Crystal record: Zr2Nb2CN (P2/m)

Zr2Nb2CN was built from Zr2Mo2CN (P2/m; itself made from Ta2N by substitution) by replacing Mo by Nb.

Structure relaxed by PBEsol in a DFT program. Relaxed separately: the hybrid HSE06.

Computing times, on virtual CPUs of a shared AMD EPYC server
Method | k-points | One run
PBEsol | 8×12×7 | 60 s on 1 CPU
r2SCAN+D3(BJ) | 8×12×7 | 37 s on 1 CPU
HSE06 | 7×10×6 | 55 s on 4 CPUs
HSEsol | 7×10×6 | 50 s on 4 CPUs
PBEsol+DMFT (w2dynamics) | 12×8×6 | not given
One run is the wall time to compute the 6-atom cell from scratch, at fixed geometry with those k-points, plus any analysis of its bands, orbitals and charges, which differs between methods. DMFT's k-points and times are for primitive cells, which can have fewer atoms, and one run covers its bands and all the iterations of its loop.

The formation energy's elemental references include diamond-cubic C. The plasma energy is the unscreened one, from the bands' slopes on the Fermi surface, which was sampled on a fine grid of its own, and not on the k-mesh. It is not the plasmon's energy, which is shifted by transitions between bands. Among metals that have been measured, Drude fits to optical data mostly come within 10% of such values for simple and noble metals. They are up to about 40% lower for transition metals and their compounds, and lower still for strongly correlated ones. The mean over directions is a root mean square. The resistivity is only the part that phonons cause in a perfect, ordered crystal, by the Boltzmann equation with harmonic phonons and no thermal expansion. In tests, half of 74 compounds measured 1.1 to 2 times r2SCAN's value, or 1.2 to 2.1 times PBEsol's, in part from their defects. A quarter measured more, carbides often several times as much, and a few about a third less than was computed. The mean over directions is the inverse of the mean conductivity, and is near a polycrystal's value. HSE06 tends to make a metal's bands too wide and its moments too large, so a GGA is often nearer to measurement.

Monoclinic, P2/m (No. 10), with a = 5.117 Å, b = 3.224 Å, c = 5.424 Å, β = 97.0°
C 1b (0, 1/2, 0)
N 1c (0, 0, 1/2)
Zr 2n (0.260, 1/2, 0.694)
Nb 2m (0.230, 0, 0.196)

Formation energy (eV/atom): PBEsol gives −0.907, HSE06 gives −0.949
Volume per atom (Å³): PBEsol gives 14.81, HSE06 gives 14.95
Resistivity from phonons at 300 K (mean over directions), in μΩ cm: PBEsol gives 22.5
Drude plasma energy (mean over directions), in eV: PBEsol gives 3.34

It has no band gap in PBEsol, and the states at the Fermi level are mainly Nb d and Zr d. It has none in HSE06 or HSEsol either. Dynamical mean-field theory (PBEsol+DMFT in w2dynamics; U = 3.1 eV and J = 0.48 eV on Nb d; a static U of 6 eV on N p) describes the paramagnet at 600 K. Such results depend on U and J, and some true Mott insulators stay metals. The paramagnet is a Fermi liquid. It has a mass enhancement of 1.1 and no large unscreened d moment.

At 0 K, PBEsol finds no imaginary vibration in a supercell of 144 atoms.